K2Cd2STeSe (Cm)

K2Cd2STeSe was modelled from K2Cd2STe2 (C2/m) by replacing 50% of the Te by Se in an ordered pattern.

Structure relaxed by r2SCAN in the program VASP. Also run on that structure: the hybrid HSE06 (VASP). Relaxed separately: PBEsol (VASP) and the machine-learned potential SevenNet-l3i5.

Computing times, on virtual CPUs of a shared Intel Xeon server
Method | k-points | One run
r2SCAN (VASP) | 5×5×5 | not given
r2SCAN (GPAW) | 5×5×5 | 9.2 min on 6 CPUs
PBEsol (VASP) | 5×5×5 | not given
SCAN (GPAW) | 5×5×5 | 9.5 min on 6 CPUs
OFR2 (VASP) | 5×5×5 | not given
HSE06 (VASP) | 3×3×3 | not given
DD-RSH-CAM (VASP) | 3×3×3 | not given
SevenNet-l3i5 | n/a | under 1 s on 1 CPU
One run is the wall time to compute the 7-atom cell from scratch, at fixed geometry with those k-points, plus any analysis of its bands, orbitals and charges, which differs between methods. One run of DD-RSH-CAM (VASP) leaves out the run for its permittivity.

Spin-orbit coupling is left out of the properties listed below, though the crystal holds Te. The formation energy's elemental references include the S8 molecule.

Property | r2SCAN | HSE06 | PBEsol | SevenNet-l3i5
Band gap (eV) | 1.79 | 2.21 | 1.29 | n/a
Formation energy (eV/atom) | −1.010 | n/a | −0.810 | −0.870
Volume per atom (Å³) | 31.73 | n/a | 30.82 | 33.22
Bulk modulus (GPa) | 21 | n/a | 20 | 16
Harmonic-mean electron mass (m_e) | 0.233 | n/a | 0.191 | n/a
Shear modulus (GPa) | 9 | n/a | 8 | 7
Debye temperature from elasticity (K) | 157 | n/a | 150 | 142

In r2SCAN the gap is direct; the valence edge is mainly Te p and S p.

At 0 K, PBEsol finds no imaginary vibration at the zone centre. Its r2SCAN energy of mixing from K2Cd2STe2 and K2Cd2SSe2 in the C2/m structure is +6 meV/atom.

data_K2Cd2STeSe
_symmetry_space_group_name_H-M 'Cm'
_symmetry_Int_Tables_number 8
_cell_length_a 14.566
_cell_length_b 4.455
_cell_length_c 8.096
_cell_angle_alpha 90
_cell_angle_beta 122.27
_cell_angle_gamma 90
loop_
_atom_site_label
_atom_site_fract_x
_atom_site_fract_y
_atom_site_fract_z
S1 0.999 0 0.9943
K1 0.5663 0 0.3084
K2 0.4363 0 0.6746
Cd1 0.8136 0 0.939
Cd2 0.1927 0 0.0903
Se1 0.8093 0 0.2756
Te1 0.1827 0 0.7178